Relaxed structures: K2LaRuO6

One point defect at a time was put into K2LaRuO6: O vacancy; K vacancy. The perfect cell has 30 atoms. Its lattice was held, and the atoms relaxed.

A neutral O vacancy in K2LaRuO6 (Fm-3m), 30-atom cell, relaxed in r2SCAN (VASP):
{"group": "Fmm2", "cell": {"a": 8.489, "b": 25.466, "c": 8.489}, "sites": [["K", "8b", 0.25, 0.25, 0.4123], ["K", "16e", 0.2422, 0.0896, 0.4209], ["La", "4a", 0, 0, 0.6861], ["La", "8c", 0, 0.1683, 0.1614], ["O", "4a", 0, 0, 0.4128], ["O", "8c", 0, 0.0632, 0.1059], ["O", "8c", 0, 0.0912, 0.6742], ["O", "8c", 0, 0.1631, 0.4399], ["O", "8c", 0, 0.1682, 0.887], ["O", "8c", 0, 0.2408, 0.6589], ["O", "8d", 0.227, 0, 0.2048], ["O", "16e", 0.2233, 0.166, 0.6637], ["Ru", "4a", 0, 0, 0.2], ["Ru", "8c", 0, 0.1664, 0.6646]]}

A neutral O vacancy in K2LaRuO6 (Fm-3m), 30-atom cell, relaxed in PBEsol (Quantum ESPRESSO):
{"group": "Fmm2", "cell": {"a": 8.452, "b": 25.356, "c": 8.452}, "sites": [["K", "8b", 0.25, 0.25, 0.4122], ["K", "16e", 0.2426, 0.0903, 0.4212], ["La", "4a", 0, 0, 0.6868], ["La", "8c", 0, 0.1681, 0.1612], ["O", "4a", 0, 0, 0.4139], ["O", "8c", 0, 0.0632, 0.1053], ["O", "8c", 0, 0.0909, 0.6739], ["O", "8c", 0, 0.163, 0.4391], ["O", "8c", 0, 0.1682, 0.8873], ["O", "8c", 0, 0.241, 0.6585], ["O", "8d", 0.2266, 0, 0.2053], ["O", "16e", 0.2239, 0.1659, 0.6635], ["Ru", "4a", 0, 0, 0.2011], ["Ru", "8c", 0, 0.1664, 0.6643]]}

A neutral K vacancy in K2LaRuO6 (Fm-3m), 30-atom cell, relaxed in r2SCAN (VASP):
{"group": "I-4m2", "cell": {"a": 6.002, "c": 25.466}, "sites": [["K", "2d", 0, 0.5, 0.75], ["K", "4f", 0, 0.5, 0.0851], ["K", "4f", 0, 0.5, 0.5832], ["La", "2b", 0, 0, 0.5], ["La", "4e", 0, 0, 0.169], ["O", "4e", 0, 0, 0.0738], ["O", "4e", 0, 0, 0.2625], ["O", "4e", 0, 0, 0.4086], ["O", "8g", 0.2203, 0.2203, 0], ["O", "16j", 0.2176, 0.2227, 0.6636], ["Ru", "2a", 0, 0, 0], ["Ru", "4e", 0, 0, 0.3346]]}

A neutral K vacancy in K2LaRuO6 (Fm-3m), 30-atom cell, relaxed in PBEsol (Quantum ESPRESSO):
{"group": "I-4m2", "cell": {"a": 5.977, "c": 25.356}, "sites": [["K", "2b", 0, 0, 0.5], ["K", "4e", 0, 0, 0.1646], ["K", "4e", 0, 0, 0.3334], ["La", "2c", 0, 0.5, 0.25], ["La", "4f", 0, 0.5, 0.5811], ["O", "4f", 0, 0.5, 0.0123], ["O", "4f", 0, 0.5, 0.1588], ["O", "4f", 0, 0.5, 0.676], ["O", "8h", 0.2208, 0.2792, 0.75], ["O", "16j", 0.2184, 0.2767, 0.4136], ["Ru", "2d", 0, 0.5, 0.75], ["Ru", "4f", 0, 0.5, 0.0846]]}
